Relaxed structures: ScVO4

In ScVO4 at 6 GPa, every Sc atom was replaced by Ga or Lu. Each began in the structure of ScVO4, and the atoms and the lattice relaxed at 6 GPa within its symmetry.

ScVO4 (I41/amd), at 6 GPa, relaxed in r2SCAN (our DFT code):
{"group": "I4_1/amd", "origin": 2, "cell": {"a": 6.697, "c": 6.061}, "sites": [["O", "16h", 0, 0.0559, 0.6962], ["Sc", "4b", 0, 0.25, 0.375], ["V", "4a", 0, 0.25, 0.875]]}

ScVO4 (I41/amd), at 6 GPa, relaxed in LDA (our DFT code):
{"group": "I4_1/amd", "origin": 2, "cell": {"a": 6.626, "c": 5.957}, "sites": [["O", "16h", 0, 0.0551, 0.6943], ["Sc", "4b", 0, 0.25, 0.375], ["V", "4a", 0, 0.25, 0.875]]}

ScVO4 (I41/amd), at 6 GPa, relaxed in MS-PBEl (VASP):
{"group": "I4_1/amd", "origin": 2, "cell": {"a": 6.779, "c": 6.109}, "sites": [["O", "16h", 0, 0.0567, 0.6957], ["Sc", "4b", 0, 0.25, 0.375], ["V", "4a", 0, 0.25, 0.875]]}

ScVO4 (I41/amd), at 6 GPa, relaxed in rev-vdW-DF2 (CP2K):
{"group": "I4_1/amd", "origin": 2, "cell": {"a": 6.714, "c": 6.08}, "sites": [["O", "16h", 0, 0.0553, 0.6953], ["Sc", "4b", 0, 0.25, 0.375], ["V", "4a", 0, 0.25, 0.875]]}

GaVO4 (I41/amd), at 6 GPa, relaxed in r2SCAN (our DFT code):
{"group": "I4_1/amd", "origin": 2, "cell": {"a": 6.252, "c": 6.428}, "sites": [["Ga", "4b", 0, 0.25, 0.375], ["O", "16h", 0, 0.0357, 0.7125], ["V", "4a", 0, 0.25, 0.875]]}

GaVO4 (I41/amd), at 6 GPa, relaxed in PBEsol (VASP):
{"group": "I4_1/amd", "origin": 2, "cell": {"a": 6.276, "c": 6.371}, "sites": [["Ga", "4b", 0, 0.25, 0.375], ["O", "16h", 0, 0.0363, 0.7107], ["V", "4a", 0, 0.25, 0.875]]}

GaVO4 (I41/amd), at 6 GPa, relaxed in MS-PBEl (VASP):
{"group": "I4_1/amd", "origin": 2, "cell": {"a": 6.258, "c": 6.636}, "sites": [["Ga", "4b", 0, 0.25, 0.375], ["O", "16h", 0, 0.0324, 0.7178], ["V", "4a", 0, 0.25, 0.875]]}

GaVO4 (I41/amd), at 6 GPa, relaxed in rev-vdW-DF2 (CP2K):
{"group": "I4_1/amd", "origin": 2, "cell": {"a": 6.32, "c": 6.438}, "sites": [["Ga", "4b", 0, 0.25, 0.375], ["O", "16h", 0, 0.0376, 0.7102], ["V", "4a", 0, 0.25, 0.875]]}

LuVO4 (I41/amd), at 6 GPa, relaxed in r2SCAN (our DFT code):
{"group": "I4_1/amd", "origin": 2, "cell": {"a": 6.92, "c": 6.159}, "sites": [["Lu", "4b", 0, 0.25, 0.375], ["O", "16h", 0, 0.0616, 0.699], ["V", "4a", 0, 0.25, 0.875]]}

LuVO4 (I41/amd), at 6 GPa, relaxed in MS-PBEl (VASP):
{"group": "I4_1/amd", "origin": 2, "cell": {"a": 6.989, "c": 6.2}, "sites": [["Lu", "4b", 0, 0.25, 0.375], ["O", "16h", 0, 0.0618, 0.6985], ["V", "4a", 0, 0.25, 0.875]]}

LuVO4 (I41/amd), at 6 GPa, relaxed in rev-vdW-DF2 (CP2K):
{"group": "I4_1/amd", "origin": 2, "cell": {"a": 6.93, "c": 6.176}, "sites": [["Lu", "4b", 0, 0.25, 0.375], ["O", "16h", 0, 0.0608, 0.6983], ["V", "4a", 0, 0.25, 0.875]]}
